Hexagonal Mn3Ni from first principles

The starting structure is a calculated one from the Open Quantum Materials Database.

How was it computed?
VASP relaxed the cell in r2SCAN, with PBE PAW potentials (Mn_pv, Ni), a 500 eV cutoff, Gaussian smearing of 0.1 eV. That geometry also served for the hybrid HSE06 (VASP). A copy was also relaxed with PBEsol (GPAW) and the machine-learned potential PET-OMat-S.

Computing times, on virtual CPUs of a shared Intel Xeon server
Method | k-points | One run
r2SCAN (VASP) | 8×8×9 | not given
r2SCAN (GPAW) | 8×8×9 | 4.2 min on 8 CPUs
PBEsol (GPAW) | 8×8×9 | 1.7 min on 8 CPUs
mBEEF (VASP) | 8×8×9 | not given
HSE06 (VASP) | 8×8×8 | not given
PET-OMat-S | n/a | under 1 s on 1 CPU
One run is the wall time to compute the 8-atom cell from scratch, at fixed geometry with those k-points, plus any analysis of its bands, orbitals and charges, which differs between methods. HSE06 (VASP) takes its exact exchange from every second k-point along each axis.

The properties listed below are for a state with no moment on Mn or Ni. The formation energy's elemental references include antiferromagnetic fcc Mn. HSE06 tends to make a metal's bands too wide and its moments too large, so a GGA is often nearer to measurement. The density of states is a broadened average over interpolated bands, and can be 20% or more from the value at the Fermi level itself.

Where are the atoms?
The crystal is hexagonal (P63/mmc). Its primitive cell in POSCAR format:
Mn3Ni
1.0
4.9266 0 0
-2.4633 4.2666 0
0 0 3.935
Mn Ni
6 2
Direct
0.8397 0.6795 0.25
0.1603 0.3205 0.75
0.1603 0.8397 0.75
0.8397 0.1603 0.25
0.3205 0.1603 0.25
0.6795 0.8397 0.75
0.3333 0.6667 0.25
0.6667 0.3333 0.75

What does the calculation predict?
Property | r2SCAN | HSE06 | PBEsol | PET-OMat-S
Formation energy (eV/atom) | 0.314 | n/a | −0.104 | −0.075
Volume per atom (Å³) | 10.34 | n/a | 10.32 | 10.69
Bulk modulus (GPa) | n/a | n/a | n/a | 112
Density of states at E_F (states/eV per atom) | 0.61 | 0.35 | 0.65 | n/a

It has no band gap in r2SCAN, and the states at the Fermi level are mainly Mn d. It has none in HSE06 either. The force field MEAM disagrees on the volume per atom, giving 12.11 Å³.

What is known of its stability?
At 0 K, PET-OMat-S finds no imaginary vibration in a supercell of 64 atoms. In r2SCAN it is unstable against its elements.